Relaxed structures: Tl2Ba2CuO6

In Tl2Ba2CuO6, every Tl atom was replaced by Sc, Sb or La. Each began in the structure of Tl2Ba2CuO6, and the atoms and the lattice relaxed within its symmetry.

Tl2Ba2CuO6 (I4/mmm), unstable to distortion according to a learned potential, relaxed in PBE (Quantum ESPRESSO):
{"group": "I4/mmm", "cell": {"a": 3.909, "c": 23.861}, "sites": [["Ba", "4e", 0, 0, 0.0812], ["Cu", "2b", 0, 0, 0.5], ["O", "4c", 0, 0.5, 0], ["O", "4e", 0, 0, 0.2112], ["O", "4e", 0, 0, 0.3826], ["Tl", "4e", 0, 0, 0.2979]]}

Tl2Ba2CuO6 (I4/mmm), unstable to distortion according to a learned potential, relaxed in vdW-DF-C09 (SIESTA):
{"group": "I4/mmm", "cell": {"a": 3.831, "c": 23.49}, "sites": [["Ba", "4e", 0, 0, 0.0823], ["Cu", "2b", 0, 0, 0.5], ["O", "4c", 0, 0.5, 0], ["O", "4e", 0, 0, 0.2089], ["O", "4e", 0, 0, 0.387], ["Tl", "4e", 0, 0, 0.2992]]}

Sc2Ba2CuO6 (I4/mmm), unstable to distortion according to a learned potential, relaxed in vdW-DF-C09 (SIESTA):
{"group": "I4/mmm", "cell": {"a": 3.63, "c": 24.198}, "sites": [["Ba", "4e", 0, 0, 0.0836], ["Cu", "2b", 0, 0, 0.5], ["O", "4c", 0, 0.5, 0], ["O", "4e", 0, 0, 0.21], ["O", "4e", 0, 0, 0.3747], ["Sc", "4e", 0, 0, 0.2973]]}

Sb2Ba2CuO6 (I4/mmm), unstable to distortion according to a learned potential, relaxed in vdW-DF-C09 (SIESTA):
{"group": "I4/mmm", "cell": {"a": 3.703, "c": 25.466}, "sites": [["Ba", "4e", 0, 0, 0.0785], ["Cu", "2b", 0, 0, 0.5], ["O", "4c", 0, 0.5, 0], ["O", "4e", 0, 0, 0.1916], ["O", "4e", 0, 0, 0.3855], ["Sb", "4e", 0, 0, 0.3078]]}

La2Ba2CuO6 (I4/mmm), unstable to distortion according to a learned potential, relaxed in PBE (Quantum ESPRESSO):
{"group": "I4/mmm", "cell": {"a": 3.796, "c": 26.712}, "sites": [["Ba", "4e", 0, 0, 0.0739], ["Cu", "2b", 0, 0, 0.5], ["La", "4e", 0, 0, 0.3045], ["O", "4c", 0, 0.5, 0], ["O", "4e", 0, 0, 0.2077], ["O", "4e", 0, 0, 0.384]]}

La2Ba2CuO6 (I4/mmm), unstable to distortion according to a learned potential, relaxed in vdW-DF-C09 (SIESTA):
{"group": "I4/mmm", "cell": {"a": 3.749, "c": 26.054}, "sites": [["Ba", "4e", 0, 0, 0.0751], ["Cu", "2b", 0, 0, 0.5], ["La", "4e", 0, 0, 0.3047], ["O", "4c", 0, 0.5, 0], ["O", "4e", 0, 0, 0.2059], ["O", "4e", 0, 0, 0.3863]]}

La2Ba2CuO6 (I4/mmm), held on the lattice of Tl2Ba2CuO6, relaxed in PBE (Quantum ESPRESSO):
{"group": "I4/mmm", "cell": {"a": 3.908, "c": 23.857}, "sites": [["Ba", "4e", 0, 0, 0.0763], ["Cu", "2b", 0, 0, 0.5], ["La", "4e", 0, 0, 0.3048], ["O", "4c", 0, 0.5, 0], ["O", "4e", 0, 0, 0.202], ["O", "4e", 0, 0, 0.3914]]}

La2Ba2CuO6 (I4/mmm), held on the lattice of Tl2Ba2CuO6, relaxed in vdW-DF-C09 (SIESTA):
{"group": "I4/mmm", "cell": {"a": 3.832, "c": 23.483}, "sites": [["Ba", "4e", 0, 0, 0.077], ["Cu", "2b", 0, 0, 0.5], ["La", "4e", 0, 0, 0.3052], ["O", "4c", 0, 0.5, 0], ["O", "4e", 0, 0, 0.2007], ["O", "4e", 0, 0, 0.3932]]}
